Relaxed structures: Sn3N4

In Sn3N4 at 20 GPa, every N atom was replaced by P, As or Sb. Each began in the structure of Sn3N4, and the atoms and the lattice relaxed at 20 GPa within its symmetry.

Sn3N4 (I-43d), at 20 GPa, relaxed in PBEsol (VASP):
{"group": "I-43d", "cell": {"a": 6.8}, "sites": [["N", "16c", 0.0405, 0.0405, 0.0405], ["Sn", "12a", 0, 0.25, 0.375]]}

Sn3P4 (I-43d), at 20 GPa, relaxed in PBEsol (VASP):
{"group": "I-43d", "cell": {"a": 7.745}, "sites": [["P", "16c", 0.073, 0.073, 0.073], ["Sn", "12a", 0, 0.25, 0.375]]}

Sn3As4 (I-43d), at 20 GPa, relaxed in PBEsol (VASP):
{"group": "I-43d", "cell": {"a": 8.021}, "sites": [["As", "16c", 0.0739, 0.0739, 0.0739], ["Sn", "12a", 0, 0.25, 0.375]]}

Sn3Sb4 (I-43d), at 20 GPa, relaxed in PBEsol (VASP):
{"group": "I-43d", "cell": {"a": 8.516}, "sites": [["Sb", "16c", 0.0747, 0.0747, 0.0747], ["Sn", "12a", 0, 0.25, 0.375]]}
